Magnetic moments of Rb4Fe3HgF12 (R-3m)

The starting structure is that of Cs4CdNi3F12 (R-3m), with Ni replaced by Fe, Cd replaced by Hg, and Cs replaced by Rb.

Method
VASP relaxed the atoms and the lattice in PBE+U, with PBE PAW potentials (F, Fe_pv, Rb_sv, Hg), a 520 eV cutoff, Gaussian smearing of 0.05 eV, U = 5.3 eV on Fe d and 4×4×4 k-points along the computed cell's own vectors. r2SCAN was run once at that geometry, with no U, from the same starting spins. The spins are collinear and spin–orbit coupling is left out, so no moment has an orbital part. An atom's moment is the part within a sphere round it, so the atoms' moments needn't add up to the cell's. In a test, such moments on V to Ni lay typically 0.2 to 0.4 μB from measured ordered moments. In a test, a search of spin orders like the one below ended with antiparallel spins for three in four known antiferromagnets, and with parallel ones for seven in eight ferromagnets.

Computing times, on virtual CPUs of a shared Intel Xeon server
Method | k-points | Work | Runs | Total CPU time
PBE+U (VASP) | 4×4×4 | 1 cell of 20 atoms, relaxed | 7 | 6.6 h
r2SCAN (VASP) | 4×4×4 | 1 cell of 20 atoms, fixed geometry | 1 | 13 h
A total includes any relaxation, mostly from another method's geometry, and further runs for band edges, spin states, other properties or references, whose cells and meshes can differ.

The PBE+U formation energy is against the pure elements, each relaxed by the same method but with no U on Fe. It includes the fitted corrections of Wang et al. (2021) that the Materials Project uses: −0.462 eV for each F and −2.256 eV for each Fe. In a test on known compounds, such values lay typically 0.05 eV per atom from measured enthalpies, and over 0.18 in one case of ten. It doesn't show whether the crystal is stable against other compounds.

Structure
The crystal is trigonal, R-3m (No. 166, hexagonal axes), with a = 6.295 Å, c = 30.752 Å. These and the sites are of the conventional cell, and the computed one has 20 atoms.

Element | Site | Position | Spin moment in PBE+U (μB) | Spin moment in r2SCAN (μB)
F | 18h | 0.0319, 0.5159, 0.1242 | 0.04 | 0.07
F | 18h | 0.1709, 0.3418, 0.0452 | 0.02 | 0.04
Fe | 6c | 0, 0, 0.4117 | 3.77 | 3.76
Fe | 3b | 0, 0, 1/2 | 3.77 | 3.78
Rb | 6c | 0, 0, 0.2808 | 0.00 | 0.00
Rb | 6c | 0, 0, 0.1308 | 0.00 | 0.00
Hg | 3a | 0, 0, 0 | 0.03 | −0.09

Results
Net spin moment of the 20-atom cell: PBE+U gives 12.00 μB, r2SCAN gives 12.10 μB
Formation energy: PBE+U gives −2.631 eV/atom
Volume: PBE+U gives 17.59 Å³ per atom

In PBE+U the state given has parallel spins, and a gap at the computed k-points. Its spins started with sizes of 5 μB on Fe. The crystal was first relaxed from a start with parallel spins, and two other patterns of signs were then tried at that geometry. The first state is the one given. The nearest other had antiparallel spins that don't cancel, with a net moment of 4.00 μB for this cell, and lay 1 meV per atom of Fe above it. So small a difference leaves the true order open. The relaxation kept the symmetry of the atoms and their starting spins. Any distortions of under 0.02 Å were then averaged out.